Relaxed structures from a DFT study of interstitial F in Ge (Fd-3m)

They can include metastable forms, forms that only their symmetry keeps from distorting, and reference structures, such as a clean host or a free molecule. Many lattices were held, and may come from another functional.

A supercell with the defect (1 F and 64 Ge atoms, charge -1), relaxed in r2SCAN:
65
Lattice="0 0 11.3609 0 -11.3609 0 11.3609 0 0" pbc="T T T"
Ge 0.692 -10.633 0.692
Ge 6.376 -10.649 0.708
Ge 3.564 -7.811 0.708
Ge 9.249 -7.829 0.691
Ge 0.709 -4.957 0.708
Ge 6.393 -4.973 0.717
Ge 3.548 -2.128 0.717
Ge 9.232 -2.144 0.708
Ge 4.97 -9.231 2.14
Ge 2.127 -6.394 2.124
Ge 7.822 -6.402 2.118
Ge 10.65 -3.55 2.14
Ge 4.971 -3.55 2.126
Ge 2.118 -0.699 2.118
Ge 7.816 -0.704 2.124
Ge 10.652 -9.23 2.154
Ge 3.546 -10.659 3.546
Ge 6.392 -7.802 3.547
Ge 3.548 -4.971 3.547
Ge 9.221 -4.973 3.546
Ge 0.718 -2.128 3.547
Ge 6.393 -2.127 3.546
Ge 9.232 -10.649 3.562
Ge 0.71 -7.81 3.563
Ge 2.141 -9.23 4.969
Ge 7.8 -9.231 4.97
Ge 4.97 -6.392 4.97
Ge 10.65 -6.379 4.968
Ge 2.127 -3.55 4.97
Ge 7.813 -3.549 4.969
Ge 4.97 -0.706 4.969
Ge 10.651 -0.72 4.97
Ge 6.393 -10.659 6.393
Ge 0.708 -10.648 6.376
Ge 3.547 -7.801 6.392
Ge 9.232 -7.811 6.375
Ge 0.718 -4.973 6.392
Ge 6.392 -4.972 6.392
Ge 3.548 -2.127 6.392
Ge 9.221 -2.127 6.392
Ge 4.971 -9.23 7.799
Ge 10.65 -9.229 7.787
Ge 2.117 -6.403 7.821
Ge 7.816 -6.395 7.814
Ge 4.97 -3.55 7.812
Ge 10.651 -3.549 7.799
Ge 2.125 -0.704 7.814
Ge 7.822 -0.699 7.822
Ge 3.563 -10.649 9.231
Ge 9.248 -10.632 9.249
Ge 0.691 -7.829 9.25
Ge 6.377 -7.811 9.23
Ge 3.546 -4.973 9.22
Ge 9.232 -4.956 9.23
Ge 0.709 -2.142 9.231
Ge 6.392 -2.127 9.221
Ge 4.97 -6.379 10.649
Ge 2.14 -3.55 10.65
Ge 7.8 -3.55 10.65
Ge 4.97 -0.72 10.65
Ge 2.154 -9.231 10.651
Ge 7.786 -9.23 10.651
F 10.654 -9.228 10.652
Ge 10.65 -6.365 10.65
Ge 10.651 -0.733 10.651

A supercell with the defect (1 F and 216 Ge atoms, charge -1), relaxed in r2SCAN:
217
Lattice="0 0 17.0413 0 -17.0413 0 17.0413 0 0" pbc="T T T"
Ge 0.692 -16.313 0.691
Ge 6.39 -16.332 0.71
Ge 12.058 -16.331 0.708
Ge 3.565 -13.493 0.708
Ge 9.232 -13.491 0.71
Ge 14.93 -13.51 0.691
Ge 12.073 -10.653 0.72
Ge 0.709 -10.638 0.708
Ge 6.393 -10.649 0.708
Ge 3.554 -7.809 0.708
Ge 9.23 -7.81 0.71
Ge 14.911 -7.812 0.71
Ge 0.711 -4.97 0.71
Ge 6.393 -4.973 0.71
Ge 12.069 -4.973 0.708
Ge 3.55 -2.13 0.72
Ge 9.229 -2.134 0.708
Ge 14.913 -2.145 0.708
Ge 4.972 -14.912 2.138
Ge 10.648 -14.909 2.138
Ge 2.123 -12.077 2.125
Ge 7.81 -12.07 2.131
Ge 13.501 -12.081 2.12
Ge 4.968 -9.231 2.131
Ge 10.648 -9.228 2.129
Ge 16.329 -9.228 2.138
Ge 2.129 -6.39 2.131
Ge 7.81 -6.39 2.131
Ge 13.49 -6.389 2.131
Ge 4.972 -3.552 2.129
Ge 16.332 -3.551 2.138
Ge 10.651 -3.548 2.131
Ge 2.119 -0.699 2.12
Ge 7.81 -0.709 2.131
Ge 13.497 -0.703 2.125
Ge 16.331 -14.91 2.156
Ge 3.55 -16.343 3.548
Ge 12.073 -13.481 3.548
Ge 3.545 -10.657 3.544
Ge 9.232 -10.651 3.55
Ge 14.901 -10.653 3.548
Ge 6.39 -7.812 3.549
Ge 12.072 -7.812 3.55
Ge 3.551 -4.971 3.55
Ge 9.232 -4.97 3.549
Ge 0.722 -2.13 3.548
Ge 6.391 -2.131 3.55
Ge 12.077 -2.125 3.544
Ge 9.229 -16.331 3.552
Ge 14.913 -16.331 3.564
Ge 0.709 -13.493 3.564
Ge 6.393 -13.493 3.552
Ge 0.71 -7.809 3.552
Ge 14.913 -4.973 3.552
Ge 2.137 -14.912 4.973
Ge 7.81 -14.91 4.975
Ge 13.483 -14.909 4.973
Ge 4.968 -12.07 4.97
Ge 10.648 -12.072 4.973
Ge 16.329 -12.063 4.973
Ge 2.13 -9.231 4.97
Ge 7.81 -9.23 4.971
Ge 13.492 -9.228 4.973
Ge 4.969 -6.39 4.971
Ge 10.651 -6.39 4.971
Ge 16.331 -6.39 4.975
Ge 2.128 -3.552 4.973
Ge 7.81 -3.549 4.971
Ge 13.49 -3.548 4.97
Ge 4.972 -0.708 4.973
Ge 10.651 -0.71 4.97
Ge 16.332 -0.717 4.973
Ge 0.711 -16.332 6.389
Ge 6.393 -16.333 6.391
Ge 12.069 -16.331 6.392
Ge 3.554 -13.493 6.392
Ge 9.23 -13.491 6.391
Ge 14.911 -13.491 6.389
Ge 6.39 -10.652 6.389
Ge 12.072 -10.651 6.389
Ge 0.71 -10.649 6.392
Ge 3.551 -7.812 6.389
Ge 9.232 -7.812 6.39
Ge 14.911 -7.81 6.391
Ge 0.712 -4.973 6.391
Ge 6.391 -4.971 6.39
Ge 12.072 -4.97 6.389
Ge 3.551 -2.131 6.389
Ge 9.232 -2.131 6.389
Ge 14.913 -2.134 6.392
Ge 4.973 -14.91 7.811
Ge 10.647 -14.91 7.811
Ge 16.331 -14.91 7.811
Ge 2.129 -12.07 7.811
Ge 7.81 -12.07 7.811
Ge 13.49 -12.07 7.812
Ge 4.969 -9.23 7.811
Ge 10.651 -9.23 7.811
Ge 16.331 -9.226 7.811
Ge 2.13 -6.39 7.811
Ge 7.81 -6.39 7.811
Ge 13.49 -6.39 7.811
Ge 16.331 -3.553 7.811
Ge 4.969 -3.549 7.811
Ge 10.651 -3.549 7.811
Ge 2.129 -0.709 7.812
Ge 7.81 -0.71 7.811
Ge 13.49 -0.709 7.811
Ge 3.554 -16.331 9.228
Ge 9.23 -16.333 9.229
Ge 14.911 -16.332 9.231
Ge 0.711 -13.491 9.231
Ge 6.393 -13.491 9.229
Ge 12.069 -13.493 9.228
Ge 3.551 -10.651 9.231
Ge 9.232 -10.652 9.231
Ge 14.913 -10.649 9.228
Ge 0.712 -7.81 9.229
Ge 6.391 -7.812 9.23
Ge 12.072 -7.812 9.231
Ge 3.551 -4.97 9.231
Ge 9.232 -4.971 9.23
Ge 14.911 -4.973 9.229
Ge 0.71 -2.134 9.228
Ge 6.39 -2.131 9.231
Ge 12.072 -2.131 9.231
Ge 2.137 -14.909 10.65
Ge 7.81 -14.91 10.648
Ge 13.483 -14.912 10.65
Ge 4.972 -12.072 10.65
Ge 16.332 -12.063 10.65
Ge 2.128 -9.228 10.65
Ge 16.331 -6.39 10.648
Ge 13.492 -3.552 10.65
Ge 10.648 -0.708 10.65
Ge 16.329 -0.717 10.65
Ge 10.651 -12.07 10.653
Ge 7.81 -9.23 10.652
Ge 13.49 -9.231 10.653
Ge 4.969 -6.39 10.652
Ge 10.651 -6.39 10.652
Ge 2.13 -3.548 10.653
Ge 7.81 -3.549 10.652
Ge 4.968 -0.71 10.653
Ge 0.709 -16.331 12.056
Ge 6.393 -16.331 12.067
Ge 12.073 -16.343 12.072
Ge 3.55 -13.481 12.072
Ge 9.229 -13.493 12.067
Ge 14.913 -13.493 12.056
Ge 0.722 -10.653 12.072
Ge 6.391 -10.651 12.07
Ge 12.077 -10.657 12.076
Ge 3.551 -7.812 12.07
Ge 9.232 -7.812 12.07
Ge 14.913 -7.809 12.067
Ge 0.71 -4.973 12.067
Ge 6.39 -4.97 12.07
Ge 12.072 -4.971 12.07
Ge 3.545 -2.125 12.076
Ge 9.232 -2.131 12.07
Ge 14.901 -2.13 12.072
Ge 4.972 -14.909 13.484
Ge 10.648 -14.912 13.484
Ge 16.331 -14.91 13.467
Ge 2.119 -12.081 13.502
Ge 7.81 -12.07 13.492
Ge 13.497 -12.077 13.498
Ge 4.972 -9.228 13.493
Ge 10.651 -9.231 13.491
Ge 16.332 -9.228 13.484
Ge 2.129 -6.389 13.492
Ge 7.81 -6.39 13.491
Ge 13.49 -6.39 13.492
Ge 10.648 -3.552 13.493
Ge 16.329 -3.551 13.484
Ge 4.968 -3.548 13.491
Ge 2.123 -0.703 13.498
Ge 7.81 -0.709 13.492
Ge 13.501 -0.699 13.502
Ge 3.565 -16.331 14.912
Ge 9.232 -16.332 14.91
Ge 14.93 -16.313 14.929
Ge 0.692 -13.51 14.929
Ge 6.39 -13.491 14.91
Ge 12.058 -13.493 14.912
Ge 3.55 -10.653 14.9
Ge 9.229 -10.649 14.912
Ge 14.913 -10.638 14.912
Ge 0.711 -7.812 14.91
Ge 6.393 -7.81 14.909
Ge 12.069 -7.809 14.912
Ge 3.554 -4.973 14.912
Ge 9.23 -4.973 14.909
Ge 14.911 -4.97 14.91
Ge 0.709 -2.145 14.912
Ge 6.393 -2.134 14.912
Ge 12.073 -2.13 14.9
Ge 2.154 -14.91 16.332
Ge 7.81 -14.91 16.332
Ge 13.466 -14.91 16.332
F 16.331 -14.911 16.331
Ge 4.972 -12.063 16.331
Ge 10.648 -12.063 16.333
Ge 16.331 -12.046 16.332
Ge 2.137 -9.228 16.331
Ge 7.81 -9.226 16.332
Ge 13.483 -9.228 16.333
Ge 4.973 -6.39 16.332
Ge 10.647 -6.39 16.332
Ge 16.331 -6.39 16.332
Ge 2.137 -3.551 16.333
Ge 7.81 -3.553 16.332
Ge 13.483 -3.551 16.331
Ge 4.972 -0.717 16.333
Ge 10.648 -0.717 16.331
Ge 16.331 -0.734 16.332

A supercell with the defect (1 F and 64 Ge atoms, charge -1), relaxed in HSE06 with r2SCAN's correction to the forces for the k-mesh:
65
Lattice="0 0 11.3504 0 -11.3504 0 11.3504 0 0" pbc="T T T"
Ge 0.692 -10.622 0.69
Ge 6.372 -10.641 0.708
Ge 3.563 -7.805 0.708
Ge 9.242 -7.822 0.691
Ge 0.71 -4.954 0.708
Ge 6.388 -4.969 0.718
Ge 3.545 -2.126 0.718
Ge 9.225 -2.143 0.707
Ge 4.965 -9.222 2.14
Ge 2.124 -6.388 2.125
Ge 7.815 -6.396 2.118
Ge 4.965 -3.546 2.127
Ge 10.64 -3.546 2.14
Ge 2.115 -0.696 2.117
Ge 7.808 -0.704 2.124
Ge 10.641 -9.221 2.154
Ge 3.545 -10.65 3.543
Ge 6.388 -7.796 3.544
Ge 3.546 -4.969 3.545
Ge 9.214 -4.969 3.544
Ge 0.719 -2.126 3.544
Ge 6.388 -2.127 3.544
Ge 9.224 -10.641 3.559
Ge 0.71 -7.804 3.56
Ge 2.138 -9.221 4.967
Ge 7.792 -9.222 4.967
Ge 4.965 -6.387 4.967
Ge 10.64 -6.372 4.967
Ge 2.125 -3.546 4.967
Ge 7.805 -3.546 4.967
Ge 4.966 -0.706 4.966
Ge 10.64 -0.72 4.967
Ge 6.389 -10.651 6.387
Ge 0.709 -10.641 6.37
Ge 3.545 -7.796 6.387
Ge 9.225 -7.806 6.37
Ge 0.719 -4.969 6.387
Ge 6.388 -4.969 6.387
Ge 3.546 -2.127 6.386
Ge 9.214 -2.126 6.387
Ge 4.965 -9.222 7.794
Ge 10.641 -9.221 7.78
Ge 2.115 -6.397 7.817
Ge 7.808 -6.389 7.809
Ge 4.966 -3.547 7.807
Ge 10.64 -3.546 7.794
Ge 2.123 -0.704 7.808
Ge 7.816 -0.696 7.818
Ge 3.561 -10.641 9.223
Ge 9.243 -10.622 9.242
Ge 0.691 -7.823 9.241
Ge 6.372 -7.805 9.222
Ge 3.545 -4.97 9.213
Ge 9.224 -4.954 9.222
Ge 0.71 -2.142 9.222
Ge 6.389 -2.126 9.213
Ge 2.152 -9.221 10.642
Ge 7.779 -9.221 10.643
F 10.645 -9.222 10.641
Ge 4.966 -6.373 10.642
Ge 10.64 -6.359 10.642
Ge 2.138 -3.546 10.642
Ge 7.792 -3.547 10.642
Ge 4.965 -0.719 10.642
Ge 10.641 -0.733 10.642

A supercell with the defect (1 F and 64 Ge atoms, charge -1), relaxed in PBEsol with r2SCAN's correction to the forces for the k-mesh:
65
Lattice="0 0 11.4023 0 -11.4023 0 11.4023 0 0" pbc="T T T"
Ge 0.689 -10.666 0.687
Ge 6.399 -10.69 0.711
Ge 9.29 -7.865 0.687
Ge 3.579 -7.84 0.711
Ge 0.713 -4.974 0.711
Ge 6.418 -4.993 0.722
Ge 9.266 -2.154 0.711
Ge 3.56 -2.135 0.722
Ge 2.132 -6.417 2.134
Ge 7.855 -6.43 2.122
Ge 4.988 -3.562 2.136
Ge 2.12 -0.695 2.122
Ge 7.843 -0.707 2.134
Ge 4.988 -9.263 2.152
Ge 10.689 -9.263 2.166
Ge 10.689 -3.562 2.152
Ge 3.56 -10.701 3.559
Ge 9.266 -10.69 3.578
Ge 0.713 -7.84 3.578
Ge 6.418 -7.829 3.559
Ge 3.562 -4.992 3.56
Ge 9.255 -4.993 3.559
Ge 0.724 -2.135 3.559
Ge 6.417 -2.137 3.56
Ge 2.15 -9.263 4.989
Ge 7.825 -9.263 4.989
Ge 4.988 -6.416 4.989
Ge 10.689 -6.4 4.989
Ge 2.134 -3.562 4.989
Ge 7.841 -3.562 4.989
Ge 4.988 -0.709 4.989
Ge 10.689 -0.724 4.989
Ge 0.713 -10.69 6.398
Ge 6.418 -10.701 6.417
Ge 3.56 -7.829 6.417
Ge 9.266 -7.84 6.398
Ge 0.724 -4.993 6.417
Ge 6.417 -4.992 6.415
Ge 3.562 -2.137 6.415
Ge 9.255 -2.135 6.417
Ge 4.988 -9.263 7.827
Ge 10.689 -9.263 7.812
Ge 7.843 -6.417 7.845
Ge 4.988 -3.562 7.843
Ge 10.689 -3.562 7.827
Ge 2.132 -0.707 7.845
Ge 2.12 -6.43 7.857
Ge 7.855 -0.695 7.857
Ge 3.579 -10.69 9.264
Ge 9.29 -10.666 9.288
Ge 0.689 -7.865 9.288
Ge 6.399 -7.84 9.264
Ge 3.56 -4.993 9.253
Ge 9.266 -4.974 9.264
Ge 0.713 -2.154 9.264
Ge 6.418 -2.135 9.253
Ge 2.165 -9.263 10.691
Ge 7.811 -9.263 10.691
F 10.69 -9.264 10.69
Ge 4.988 -6.4 10.691
Ge 10.689 -6.385 10.691
Ge 2.15 -3.562 10.691
Ge 7.825 -3.562 10.691
Ge 4.988 -0.724 10.691
Ge 10.689 -0.739 10.691
